Computed properties of ScBi2MnO6 (R3)

ScBi2MnO6 was modelled from ScBi2FeO6 (R3; itself made from BiFeO3 by substitution) by replacing Fe by Mn.

How was it computed?
VASP relaxed the cell in PBE, with PBE PAW potentials (O, Sc_sv, Mn_pv, Bi_d), a 520 eV cutoff, Gaussian smearing of 0.1 eV. A copy was also relaxed with the machine-learned potential SevenNet-l3i5.

Computing times, on virtual CPUs of a shared server
Method | k-points | One run
PBE (VASP) | 7×7×7 | 3 min on 4 CPUs
r2SCAN (VASP) | 7×7×7 | 4.5 min on 8 CPUs
SevenNet-l3i5 | n/a | under 1 s on 1 CPU
One run is the wall time to compute the 10-atom cell from scratch, at fixed geometry with those k-points, plus any analysis of its bands, orbitals and charges, which differs between methods.

A machine-learned potential finds that this structure, once disturbed, distorts and gains at least 24 meV per atom. The density of states is a broadened average over interpolated bands, and can be 20% or more from the value at the Fermi level itself. PBE often misses the gap of magnetic compounds like this one. The formation energy's elemental references include antiferromagnetic fcc Mn. The spins were started parallel, and another order may lie lower.

Where are the atoms?
Trigonal, R3 (No. 146, hexagonal axes), with a = 5.691 Å, c = 14.298 Å
O 9b (0.3592, 0.2576, 0.2123), 9b (0.0128, 0.4291, 0.0493)
Sc 3a (0, 0, 0.2795)
Mn 3a (0, 0, 0.7833)
Bi 3a (0, 0, 0.4988), 3a (0, 0, 0.9997)

What does the calculation predict?
Property | Method and value
Formation energy (eV/atom) | PBE gives −1.862
Spin moment per atom (μB) | PBE gives 0.40
Volume per atom (Å³) | PBE gives 13.37, SevenNet-l3i5 gives 13.52
Density of states at E_F (states/eV per atom) | PBE gives 0.40

It has no band gap in PBE, and the states at the Fermi level are mainly Mn d and O p.

What is known of its stability?
At 0 K, SevenNet-l3i5 finds it unstable, with imaginary vibration at the zone centre (down to 246i cm⁻¹).